Relaxed structures: WMo2S6

One point defect at a time was put into a sheet of WMo2S6: S vacancy; Mo-on-W antisite. The perfect cell has 36 atoms. Its lattice was held, and the atoms relaxed.

A sheet of WMo2S6, relaxed in PBEsol:
36
Lattice="10.8886 0 0 -5.4443 9.4298 0 0 0 16.1316" pbc="T T F"
S 0 0.001 6.505
S 5.445 0.001 6.505
S 2.721 1.572 6.505
S 8.166 1.572 6.505
S 0 3.143 6.505
S 5.445 3.143 6.505
S -2.722 4.716 6.505
S 2.723 4.716 6.505
S -0.001 6.287 6.505
S 5.444 6.287 6.505
S -2.722 7.857 6.505
S 2.723 7.857 6.505
Mo 3.63 0 8.066
Mo 9.074 0 8.066
W 0.907 1.572 8.066
W 6.352 1.572 8.066
Mo -1.815 3.143 8.066
Mo 3.63 3.143 8.066
Mo 0.907 4.715 8.066
Mo 6.352 4.715 8.066
W -1.815 6.287 8.066
W 3.63 6.287 8.066
Mo -4.537 7.858 8.066
Mo 0.907 7.858 8.066
S 0 0.001 9.627
S 5.445 0.001 9.627
S 2.721 1.572 9.627
S 8.166 1.572 9.627
S 0 3.143 9.627
S 5.445 3.143 9.627
S -2.722 4.716 9.627
S 2.723 4.716 9.627
S -0.001 6.287 9.627
S 5.444 6.287 9.627
S -2.722 7.857 9.627
S 2.723 7.857 9.627

A neutral S vacancy in a sheet of WMo2S6, 36-atom cell, relaxed in PBEsol:
35
Lattice="10.8886 0 0 -5.4443 9.4298 0 0 0 16.1316" pbc="T T F"
S 0.074 0.046 6.521
S 5.376 0.036 6.514
S 8.145 1.572 6.496
S 0.074 3.098 6.521
S 5.376 3.107 6.514
S 2.722 4.646 6.515
S -2.72 4.715 6.482
S 0.01 6.266 6.497
S 5.454 6.307 6.497
S -2.722 7.927 6.515
S 2.724 7.858 6.482
Mo 9.082 0.004 8.045
Mo -1.807 3.14 8.045
Mo 6.345 4.712 8.044
W -1.815 6.293 8.044
W 3.63 6.28 8.044
Mo 0.901 7.862 8.044
Mo 3.596 0.047 8.109
W 0.964 1.572 8.123
W 6.321 1.572 8.067
Mo 3.596 3.097 8.109
Mo 0.925 4.69 8.074
Mo -4.52 7.883 8.074
S -0.005 0.021 9.64
S 8.164 1.572 9.601
S -0.005 3.123 9.64
S 5.425 3.155 9.63
S -2.722 4.715 9.599
S 2.744 4.71 9.634
S -0.002 6.288 9.603
S 5.442 6.285 9.603
S -2.701 7.863 9.634
S 2.722 7.858 9.599
S -0.019 9.418 9.63
S 2.726 1.572 9.695

A neutral Mo-on-W antisite in a sheet of WMo2S6, 36-atom cell, relaxed in PBEsol:
36
Lattice="10.8886 0 0 -5.4443 9.4298 0 0 0 16.1316" pbc="T T F"
S 0.001 0.001 6.507
S 5.446 0.002 6.506
S 2.721 1.572 6.507
S 8.17 1.572 6.506
S 0.001 3.142 6.507
S 5.446 3.141 6.506
S -2.722 4.718 6.506
S 2.72 4.712 6.506
S -0.003 6.287 6.506
S 5.442 6.286 6.506
S -2.724 7.861 6.506
S 2.723 7.856 6.506
Mo 3.629 0.005 8.066
Mo 0.907 1.572 8.066
W 6.355 1.572 8.066
Mo -1.811 3.145 8.066
Mo 3.629 3.139 8.066
Mo 0.904 4.712 8.066
Mo 6.352 4.715 8.066
W -1.817 6.29 8.066
W 3.628 6.283 8.066
Mo 0.907 7.858 8.066
Mo 6.348 7.861 8.066
Mo 3.634 9.428 8.066
S 0.001 0.001 9.625
S 5.446 0.002 9.626
S 2.721 1.572 9.625
S 8.17 1.572 9.626
S 0.001 3.142 9.625
S 5.446 3.141 9.626
S -2.722 4.718 9.626
S 2.72 4.712 9.626
S -0.003 6.287 9.626
S 5.442 6.286 9.626
S -2.724 7.861 9.626
S 2.723 7.856 9.626
